Crystal record: Cr6Ni16Ge7 (I-42m)

The starting structure is that of Nb6Co16Ge7 (Fm-3m), with Nb replaced by Cr, and Co replaced by Ni.

VASP relaxed the atoms and the lattice in PBE, with PBE PAW potentials (Cr_pv, Ni_pv, Ge_d), a 520 eV cutoff, Gaussian smearing of 0.1 eV and 4×4×4 k-points along the computed cell's own vectors. The spins are collinear and spin–orbit coupling is left out, so no moment has an orbital part. An atom's moment is the part within a sphere round it, so the atoms' moments needn't add up to the cell's. In a test, such moments on V to Ni lay typically 0.2 to 0.4 μB from measured ordered moments. In a test, a search of spin orders like the one below ended with antiparallel spins for three in four known antiferromagnets, and with parallel ones for seven in eight ferromagnets.

Computing times, on virtual CPUs of a shared Intel Xeon server
Method | k-points | Work | Runs | Total CPU time
PBE (VASP) | 4×4×4 | 1 cell of 29 atoms, relaxed | 13 | 17 h
A total includes any relaxation, mostly from another method's geometry, and further runs for band edges, spin states, other properties or references, whose cells and meshes can differ.

The PBE formation energy is against the pure elements, each relaxed by the same method, and has no fitted corrections. In a test on known compounds, such values lay typically 0.05 eV per atom from measured enthalpies, and over 0.18 in one case of ten. It doesn't show whether the crystal is stable against other compounds.

The crystal is tetragonal (I-42m). Its 29-atom cell in fractional coordinates:
a, b, c = 8.01, 8.01, 7.999 Å; α, β, γ = 60.05°, 60.05°, 59.91°
Cr 0.6809 0.3286 0.3191
Cr 0.3129 0.3129 0.6871
Cr 0.3286 0.6809 0.6714
Cr 0.6871 0.6871 0.3129
Cr 0.3191 0.6714 0.3286
Cr 0.6714 0.3191 0.6809
Ni 0.1198 0.1152 0.6463
Ni 0.6672 0.9974 0.6649
Ni 0.3537 0.8812 0.8802
Ni 0.0026 0.3328 0.3351
Ni 0.9974 0.6672 0.6704
Ni 0.3296 0.3351 0.0026
Ni 0.6649 0.6704 0.9974
Ni 0.6463 0.1188 0.1152
Ni 0.6704 0.6649 0.6672
Ni 0.8848 0.8802 0.3537
Ni 0.1152 0.1198 0.1188
Ni 0.8812 0.3537 0.8848
Ni 0.8802 0.8848 0.8812
Ni 0.3351 0.3296 0.3328
Ni 0.1188 0.6463 0.1198
Ni 0.3328 0.0026 0.3296
Ge 0.9971 0.5027 0.0029
Ge 0 0 0.5
Ge 0 0 0
Ge 0.5 0.5 0
Ge 0.5027 0.9971 0.4973
Ge 0.4973 0.0029 0.9971
Ge 0.0029 0.4973 0.5027

Spin moments in μB, in the same order of atoms:
PBE: 3.14 3.11 3.14 −3.11 −3.14 −3.14 0.00 0.02 0.00 −0.02 0.02 0.02 −0.02 0.00 −0.02 0.00 0.00 0.00 0.00 0.02 0.00 −0.02 −0.02 0.00 0.00 0.00 −0.02 0.02 0.02

Property | Method and value
Net spin moment of the 29-atom cell | PBE gives 0.00 μB
Formation energy | PBE gives −0.157 eV/atom
Volume | PBE gives 12.52 Å³ per atom

In PBE the state given has antiparallel spins that cancel, and no gap or one of under 0.1 eV. Its spins started with sizes of 3 μB on Cr. The crystal was first relaxed from a start with parallel spins, and two other patterns of signs were then tried at that geometry. The lower lay 194 meV per atom of Cr below the first state, so it was relaxed in its turn and is the one given. The first had parallel spins, with a net moment of 20.19 μB for this cell. An order that wasn't tried may lie lower. The relaxation kept the symmetry of the atoms and their starting spins. Any distortions of under 0.02 Å were then averaged out. The crystal started in the space group Fm-3m and ended in I-42m. That change may belong to this one state at 0 K, and need not be seen in a sample.